Relaxed structures: CaV2O6

Films of CaV2O6 with (110) faces were cut to different thicknesses. Each has the bulk's composition, and bare surfaces. Indices refer to the conventional cell of the ordered crystal (C2/m). The in-plane lattice was held at the bulk's, and all atoms relaxed.

The (110) surface of CaV2O6 (C2/m), 3.4 Å film, relaxed in PBEsol (VASP):
9
Lattice="7.1715 -0.0628 0 -1.0696 5.365 0 0 0 15.59" pbc="T T F"
O 3.472 1.837 6.685
O 0.788 0.7 6.833
V 1.828 1.83 7.46
O 1.03 3.27 7.677
Ca 6.112 4.149 7.795
O 4.023 5.091 7.913
V 4.295 1.167 8.13
O 5.335 2.296 8.757
O 2.651 1.16 8.905

The (110) surface of CaV2O6 (C2/m), 6.8 Å film, relaxed in PBEsol (VASP):
18
Lattice="7.1715 -0.0628 0 -1.0696 5.365 0 0 0 19.0072" pbc="T T F"
O 0.847 0.804 6.539
O 3.546 1.966 6.865
V 1.786 1.96 7.253
O 0.98 3.405 7.322
Ca 6.213 4.377 7.845
O 5.191 0.043 7.866
V 4.261 1.286 8.388
O 2.219 1.336 8.859
O 5.306 2.497 8.934
O 3.914 0.508 10.149
O -0.243 4.712 10.073
V 1.872 0.558 10.619
O 0.942 1.801 11.141
Ca 6.022 2.769 11.162
O 4.083 3.804 11.685
V 3.277 5.249 11.755
O 1.517 5.243 12.143
O 5.286 1.04 12.468

The (110) surface of CaV2O6 (C2/m), 10.3 Å film, relaxed in PBEsol (VASP):
27
Lattice="7.1715 -0.0628 0 -1.0696 5.365 0 0 0 22.4243" pbc="T T F"
O 0.913 0.781 6.466
O 3.597 2.041 6.897
V 1.807 1.983 7.166
O 0.924 3.382 7.241
Ca 6.14 4.394 7.777
O 5.098 0.049 8.034
V 4.231 1.366 8.481
O 2.206 1.388 8.789
O 5.334 2.538 8.978
O -0.35 4.908 9.954
O 3.767 0.779 10.341
V 1.794 0.709 10.534
O 0.96 2.005 11.064
Ca 6.123 2.997 11.212
O 4.114 4.052 11.36
V 4.349 -0.018 11.891
O 1.307 5.278 12.084
O 5.424 1.149 12.47
O -0.26 3.518 13.446
O 2.868 4.669 13.635
V 0.843 4.69 13.943
O 1.045 0.643 14.39
Ca 6.106 1.6 14.647
O 4.15 2.674 15.183
V 3.267 4.073 15.259
O 1.477 4.016 15.527
O 4.161 5.276 15.959

The (110) surface of CaV2O6 (C2/m), 13.7 Å film, relaxed in PBEsol (VASP):
36
Lattice="7.1715 -0.0628 0 -1.0696 5.365 0 0 0 25.8415" pbc="T T F"
O 0.896 0.862 6.492
O 3.586 2.097 6.917
V 1.799 2.065 7.18
O 0.925 3.471 7.239
Ca 6.124 4.459 7.776
O 5.088 0.115 8.064
V 4.216 1.428 8.515
O 2.195 1.488 8.815
O 5.313 2.615 8.987
O -0.379 4.983 9.951
O 3.754 0.84 10.371
V 1.762 0.791 10.527
O 0.911 2.069 11.077
Ca 6.047 3.066 11.204
O 4.006 4.054 11.494
V 4.315 0.052 11.965
O 2.341 -0.02 12.069
O 5.463 1.176 12.463
O -0.378 3.727 13.379
O 2.744 4.924 13.773
V 0.769 4.852 13.877
O 1.078 0.849 14.348
Ca 6.209 1.775 14.637
O 4.173 2.835 14.764
V 3.322 4.112 15.314
O 1.33 4.064 15.47
O 4.394 5.286 15.891
O -0.229 2.289 16.854
O 2.89 3.415 17.027
V 0.869 3.476 17.326
O -0.004 4.788 17.777
Ca 6.132 0.382 18.065
O 4.159 1.433 18.603
V 3.285 2.839 18.661
O 1.498 2.806 18.924
O 4.188 4.042 19.35
